Relaxed structures: CrNi8

In CrNi8, every Ni atom was replaced by Mn, Co or Ru. Each began in the structure of CrNi8, and the atoms and the lattice relaxed within its symmetry.

CrNi8 (I4/mmm), spin-polarized, relaxed in GAM (VASP):
{"group": "I4/mmm", "cell": {"a": 7.562, "c": 3.541}, "sites": [["Cr", "2a", 0, 0, 0], ["Ni", "8h", 0.1682, 0.1682, 0.5], ["Ni", "8i", 0, 0.335, 0]]}

CrMn8 (I4/mmm), relaxed in r2SCAN (VASP) (doubtful: a missing or small moment may come from starting with too little spin, or none):
{"group": "I4/mmm", "cell": {"a": 7.401, "c": 3.475}, "sites": [["Cr", "2a", 0, 0, 0], ["Mn", "8h", 0.1705, 0.1705, 0.5], ["Mn", "8i", 0, 0.3377, 0]]}

CrMn8 (I4/mmm), relaxed in PBEsol (VASP):
{"group": "I4/mmm", "cell": {"a": 7.371, "c": 3.466}, "sites": [["Cr", "2a", 0, 0, 0], ["Mn", "8h", 0.1703, 0.1703, 0.5], ["Mn", "8i", 0, 0.3373, 0]]}

CrMn8 (I4/mmm), relaxed in GAM (VASP) (doubtful: a missing or small moment may come from starting with too little spin, or none):
{"group": "I4/mmm", "cell": {"a": 7.429, "c": 3.494}, "sites": [["Cr", "2a", 0, 0, 0], ["Mn", "8h", 0.1699, 0.1699, 0.5], ["Mn", "8i", 0, 0.3368, 0]]}

CrCo8 (I4/mmm), spin-polarized, relaxed in r2SCAN (VASP):
{"group": "I4/mmm", "cell": {"a": 7.536, "c": 3.542}, "sites": [["Co", "8h", 0.1729, 0.1729, 0.5], ["Co", "8i", 0, 0.3401, 0], ["Cr", "2a", 0, 0, 0]]}

CrCo8 (I4/mmm), spin-polarized, relaxed in PBEsol (VASP) (doubtful):
{"group": "I4/mmm", "cell": {"a": 7.33, "c": 3.457}, "sites": [["Co", "8h", 0.1668, 0.1668, 0.5], ["Co", "8i", 0, 0.3336, 0], ["Cr", "2a", 0, 0, 0]]}

CrCo8 (I4/mmm), spin-polarized, relaxed in GAM (VASP):
{"group": "I4/mmm", "cell": {"a": 7.626, "c": 3.568}, "sites": [["Co", "8h", 0.1733, 0.1733, 0.5], ["Co", "8i", 0, 0.3398, 0], ["Cr", "2a", 0, 0, 0]]}

CrRu8 (I4/mmm), relaxed in GAM (VASP):
{"group": "I4/mmm", "cell": {"a": 8.028, "c": 3.78}, "sites": [["Cr", "2a", 0, 0, 0], ["Ru", "8h", 0.1651, 0.1651, 0.5], ["Ru", "8i", 0, 0.3317, 0]]}

CrMn8 (I4/mmm), held on the lattice of CrNi8, relaxed in r2SCAN (VASP) (doubtful: a missing or small moment may come from starting with too little spin, or none):
{"group": "I4/mmm", "cell": {"a": 7.447, "c": 3.492}, "sites": [["Cr", "2a", 0, 0, 0], ["Mn", "8h", 0.1707, 0.1707, 0.5], ["Mn", "8i", 0, 0.3379, 0]]}

CrMn8 (I4/mmm), held on the lattice of CrNi8, relaxed in PBEsol (VASP):
{"group": "I4/mmm", "cell": {"a": 7.345, "c": 3.46}, "sites": [["Cr", "2a", 0, 0, 0], ["Mn", "8h", 0.1703, 0.1703, 0.5], ["Mn", "8i", 0, 0.3372, 0]]}

CrMn8 (I4/mmm), held on the lattice of CrNi8, relaxed in GAM (VASP) (doubtful: a missing or small moment may come from starting with too little spin, or none):
{"group": "I4/mmm", "cell": {"a": 7.563, "c": 3.541}, "sites": [["Cr", "2a", 0, 0, 0], ["Mn", "8h", 0.1702, 0.1702, 0.5], ["Mn", "8i", 0, 0.3372, 0]]}
